Crystal record: PdPtSi (P-62m)

PdPtSi was derived from PdNiSi (P-62m) by replacing Ni by Pt.

Method
Quantum ESPRESSO relaxed the cell in PBE, with GBRV 1.5 ultrasoft PBE pseudopotentials, cutoffs of 45 Ry for the orbitals and 360 Ry for the density, and Gaussian smearing of 0.1 eV. A copy was also relaxed with the machine-learned potential PET-OMat-S and PBEsol (VASP).

Computing times, on virtual CPUs of a shared server
Method | k-points | One run
PBE (Quantum ESPRESSO) | 6×6×10 | 66 s on 6 CPUs
PBEsol (VASP) | 6×6×10 | not given
r2SCAN+rVV10 (VASP) | 6×6×10 | not given
PET-OMat-S | n/a | under 1 s on 1 CPU
One run is the wall time to compute the 9-atom cell from scratch, at fixed geometry with those k-points, plus any analysis of its bands, orbitals and charges, which differs between methods.

The density of states is a broadened average over interpolated bands, and can be 20% or more from the value at the Fermi level itself.

Structure
{"space_group": "P-62m (No. 189)", "abc_angstrom": [6.459, 6.459, 3.656], "angles": [90, 90, 120], "sites": [["Si", "2c", 0.3333, 0.6667, 0], ["Si", "1b", 0, 0, 0.5], ["Pt", "3f", 0, 0.2672, 0], ["Pd", "3g", 0, 0.6063, 0.5]]}

Properties
Formation energy (eV/atom): PBE gives −0.709, PET-OMat-S gives −0.717, PBEsol gives −0.772
Volume per atom (Å³): PBE gives 14.68, PET-OMat-S gives 14.75, PBEsol gives 14.19
Bulk modulus (GPa): PET-OMat-S gives 189
Density of states at E_F (states/eV per atom): PBE gives 0.18, PBEsol gives 0.17

It has no band gap in PBE.

Stability
At 0 K, PET-OMat-S finds no imaginary vibration in a supercell of 72 atoms.